Relaxed structures: CsYbF3

In CsYbF3, every Cs atom was replaced by Na, K or Tl. Each began in the structure of CsYbF3, and the atoms and the lattice relaxed within its symmetry.

CsYbF3 (Pm-3m), unstable to distortion according to a learned potential, relaxed in r2SCAN (VASP):
{"group": "Pm-3m", "cell": {"a": 4.426}, "sites": [["Cs", "1a", 0, 0, 0], ["F", "3c", 0, 0.5, 0.5], ["Yb", "1b", 0.5, 0.5, 0.5]]}

CsYbF3 (Pm-3m), unstable to distortion according to a learned potential, relaxed in PBEsol (VASP):
{"group": "Pm-3m", "cell": {"a": 4.407}, "sites": [["Cs", "1a", 0, 0, 0], ["F", "3c", 0, 0.5, 0.5], ["Yb", "1b", 0.5, 0.5, 0.5]]}

CsYbF3 (Pm-3m), unstable to distortion according to a learned potential, relaxed in r2SCAN+rVV10 (VASP):
{"group": "Pm-3m", "cell": {"a": 4.401}, "sites": [["Cs", "1a", 0, 0, 0], ["F", "3c", 0, 0.5, 0.5], ["Yb", "1b", 0.5, 0.5, 0.5]]}

NaYbF3 (Pm-3m), unstable to distortion according to a learned potential, relaxed in r2SCAN (VASP):
{"group": "Pm-3m", "cell": {"a": 4.294}, "sites": [["F", "3c", 0, 0.5, 0.5], ["Na", "1a", 0, 0, 0], ["Yb", "1b", 0.5, 0.5, 0.5]]}

NaYbF3 (Pm-3m), unstable to distortion according to a learned potential, relaxed in PBEsol (VASP):
{"group": "Pm-3m", "cell": {"a": 4.29}, "sites": [["F", "3c", 0, 0.5, 0.5], ["Na", "1a", 0, 0, 0], ["Yb", "1b", 0.5, 0.5, 0.5]]}

NaYbF3 (Pm-3m), unstable to distortion according to a learned potential, relaxed in r2SCAN+rVV10 (VASP):
{"group": "Pm-3m", "cell": {"a": 4.277}, "sites": [["F", "3c", 0, 0.5, 0.5], ["Na", "1a", 0, 0, 0], ["Yb", "1b", 0.5, 0.5, 0.5]]}

KYbF3 (Pm-3m), unstable to distortion according to a learned potential, relaxed in PBEsol (VASP):
{"group": "Pm-3m", "cell": {"a": 4.322}, "sites": [["F", "3c", 0, 0.5, 0.5], ["K", "1a", 0, 0, 0], ["Yb", "1b", 0.5, 0.5, 0.5]]}

KYbF3 (Pm-3m), unstable to distortion according to a learned potential, relaxed in r2SCAN+rVV10 (VASP):
{"group": "Pm-3m", "cell": {"a": 4.306}, "sites": [["F", "3c", 0, 0.5, 0.5], ["K", "1a", 0, 0, 0], ["Yb", "1b", 0.5, 0.5, 0.5]]}

TlYbF3 (Pm-3m), unstable to distortion according to a learned potential, relaxed in PBEsol (VASP):
{"group": "Pm-3m", "cell": {"a": 4.34}, "sites": [["F", "3c", 0, 0.5, 0.5], ["Tl", "1a", 0, 0, 0], ["Yb", "1b", 0.5, 0.5, 0.5]]}

TlYbF3 (Pm-3m), unstable to distortion according to a learned potential, relaxed in r2SCAN+rVV10 (VASP):
{"group": "Pm-3m", "cell": {"a": 4.331}, "sites": [["F", "3c", 0, 0.5, 0.5], ["Tl", "1a", 0, 0, 0], ["Yb", "1b", 0.5, 0.5, 0.5]]}

TlYbF3 (Pm-3m), held on the lattice of CsYbF3, relaxed in r2SCAN (VASP):
{"group": "Pm-3m", "cell": {"a": 4.426}, "sites": [["F", "3c", 0, 0.5, 0.5], ["Tl", "1a", 0, 0, 0], ["Yb", "1b", 0.5, 0.5, 0.5]]}

TlYbF3 (Pm-3m), held on the lattice of CsYbF3, relaxed in PBEsol (VASP):
{"group": "Pm-3m", "cell": {"a": 4.407}, "sites": [["F", "3c", 0, 0.5, 0.5], ["Tl", "1a", 0, 0, 0], ["Yb", "1b", 0.5, 0.5, 0.5]]}

TlYbF3 (Pm-3m), held on the lattice of CsYbF3, relaxed in r2SCAN+rVV10 (VASP):
{"group": "Pm-3m", "cell": {"a": 4.401}, "sites": [["F", "3c", 0, 0.5, 0.5], ["Tl", "1a", 0, 0, 0], ["Yb", "1b", 0.5, 0.5, 0.5]]}
